Crystal record: InRhPdZn (F-43m)

This crystal was modelled from MgRhPdZn (F-43m) by replacing Mg by Cd, then replacing Cd by In.

r2SCAN: meta-GGA DFT (our DFT code), gave the structure
HSE06: hybrid DFT (our DFT code), relaxed for itself
PBEsol: plane-wave DFT (our DFT code), relaxed for itself

Computing times, on virtual CPUs of a shared AMD EPYC server
Method | k-points | One run
r2SCAN (our DFT code) | 10×10×10 | 27 s on 1 CPU
PBEsol (our DFT code) | 10×10×10 | 21 s on 1 CPU
SCAN+rVV10 (VASP) | 10×10×10 | not given
r2SCAN+rVV10 (our DFT code) | 10×10×10 | 17 s on 1 CPU
HSE06 (our DFT code) | 8×8×8 | 30 s on 4 CPUs
RPA@r2SCAN (VASP) | n/a | not given
One run is the wall time to compute the 4-atom cell from scratch, at fixed geometry with those k-points, plus any analysis of its bands, orbitals and charges, which differs between methods. The RPA's time for a cell covers about twenty starts of its program, on the primitive cell and several k-meshes, which count as one run.

A machine-learned potential finds that this structure, once disturbed, distorts and gains at least 6 meV per atom. The Fermi velocity is from interpolated bands, which at times puts it 10 to 20% too low. HSE06 tends to make a metal's bands too wide and its moments too large, so a GGA is often nearer to measurement. The density of states is a broadened average over interpolated bands, and can be 20% or more from the value at the Fermi level itself.

data_InRhPdZn
_symmetry_space_group_name_H-M 'F-43m'
_symmetry_Int_Tables_number 216
_cell_length_a 6.255
_cell_length_b 6.255
_cell_length_c 6.255
_cell_angle_alpha 90
_cell_angle_beta 90
_cell_angle_gamma 90
loop_
_atom_site_label
_atom_site_fract_x
_atom_site_fract_y
_atom_site_fract_z
In1 0 0 0
Zn1 0 0 0.5
Rh1 0.25 0.25 0.25
Pd1 0.25 0.25 0.75

Property | r2SCAN | HSE06 | PBEsol
Formation energy (eV/atom) | −0.523 | −0.661 | −0.471
Volume per atom (Å³) | 15.30 | 15.35 | 15.07
Bulk modulus (GPa) | n/a | n/a | 169
Density of states at E_F (states/eV per atom) | 0.47 | 0.38 | 0.49
Highest phonon at Γ (cm⁻¹) | 189 | 187 | 193
Mean Fermi velocity (10⁵ m/s) | 5.6 | 6.5 | 5.3

It has no band gap in r2SCAN. It has none in HSE06 either.

At 0 K, r2SCAN finds no imaginary vibration at the zone centre, though the machine-learned potential PET-OMAD-S finds it unstable against strain. The RPA's numerical error is about 5 meV per atom in a crystal with a clear gap and 15 in one without, or at times three times that, so it doesn't resolve smaller differences. In RPA@r2SCAN (VASP), at the r2SCAN geometry, this crystal's formation energy from the elements is −0.556 eV/atom.